Computed properties of TiMoAs2 (Imm2)

This crystal was derived from TiMoP2 (Imm2; itself made from TaAs by substitution) by replacing P by As.

We optimised the atoms and lattice with plane-wave r2SCAN in VASP, keeping the symmetry. For comparison we relaxed it with PBEsol (VASP), the machine-learned potential PET-OMat-S and LAK (VASP).

Computing times, on virtual CPUs of a shared Intel Xeon server
Method | k-points | One run
r2SCAN (VASP) | 11×11×11 | not given
r2SCAN (GPAW) | 11×11×11 | 7.5 min on 8 CPUs
PBEsol (VASP) | 11×11×11 | not given
LAK (VASP) | 11×11×11 | not given
PET-OMat-S | n/a | under 1 s on 1 CPU
One run is the wall time to compute the 4-atom cell from scratch, at fixed geometry with those k-points, plus any analysis of its bands, orbitals and charges, which differs between methods.

The density of states is a broadened average over interpolated bands, and can be 20% or more from the value at the Fermi level itself.

The crystal is orthorhombic (Imm2). Its primitive cell in POSCAR format:
TiMoAs2
1.0
-3.3263 0 0
0 3.4299 0
-1.6632 -1.7149 -5.7691
As Ti Mo
2 1 1
Direct
0.8317 0.6683 0.3366
0.084 0.916 0.832
0.2518 0.2482 0.4965
0.4978 0.5022 0.0045

Property | Method and value
Formation energy (eV/atom) | r2SCAN gives −0.672, PBEsol gives −0.658, PET-OMat-S gives −0.563, LAK gives −0.549
Volume per atom (Å³) | r2SCAN gives 16.45, PBEsol gives 16.05, PET-OMat-S gives 16.62, LAK gives 16.86
Bulk modulus (GPa) | PET-OMat-S gives 147
Density of states within 0.4 eV of E_F (states/eV per atom) | r2SCAN gives 0.32, PBEsol gives 0.34, LAK gives 0.32

It has no band gap in r2SCAN, and the states at the Fermi level are mainly Mo d and Ti d.

At 0 K, PET-OMat-S finds no imaginary vibration in a supercell of 16 atoms.